HfZrSnO6 (P3m1)

This crystal was built from HfZrTiO6 (P3m1; itself made from HfO2 by substitution) by replacing Ti by Sn.

Structure relaxed by PBE in the program GPAW. Relaxed separately: the machine-learned potential MACE-MPA-0.

Computing times, on virtual CPUs of a shared server
Method | k-points | One run
PBE (GPAW) | 10×10×4 | 2.4 min on 4 CPUs
MACE-MPA-0 | n/a | under 1 s on 1 CPU
One run is the wall time to compute the 9-atom cell from scratch, at fixed geometry with those k-points, plus any analysis of its bands, orbitals and charges, which differs between methods.

A machine-learned potential finds that this structure, once disturbed, distorts and gains at least 80 meV per atom.

{"space_group": "P3m1 (No. 156)", "abc_angstrom": [3.575, 3.575, 9.047], "angles": [90, 90, 120], "sites": [["O", "1a", 0, 0, 0.7512], ["O", "1c", 0.6667, 0.3333, 0.9179], ["O", "1c", 0.6667, 0.3333, 0.4153], ["O", "1b", 0.3333, 0.6667, 0.5811], ["O", "1b", 0.3333, 0.6667, 0.0864], ["O", "1a", 0, 0, 0.2484], ["Sn", "1c", 0.6667, 0.3333, 0.666], ["Zr", "1a", 0, 0, 0.0024], ["Hf", "1b", 0.3333, 0.6667, 0.3314]]}

Hf has 8 O at 2.20 to 2.26 Å; Zr has 8 O at 2.20 to 2.27 Å; Sn has 8 O at 2.20 to 2.28 Å.

Method | Band gap (eV) | Formation energy (eV/atom) | Volume per atom (Å³) | Bulk modulus (GPa)
PBE | 2.57 | −2.713 | 11.13 | n/a
MACE-MPA-0 | n/a | −2.900 | 11.16 | 242

In PBE the gap is indirect; the valence edge is mainly O p; the conduction edge is mainly Sn s and O p.

At 0 K, MACE-MPA-0 finds it unstable, with imaginary vibration in a supercell of 36 atoms (down to 208i cm⁻¹).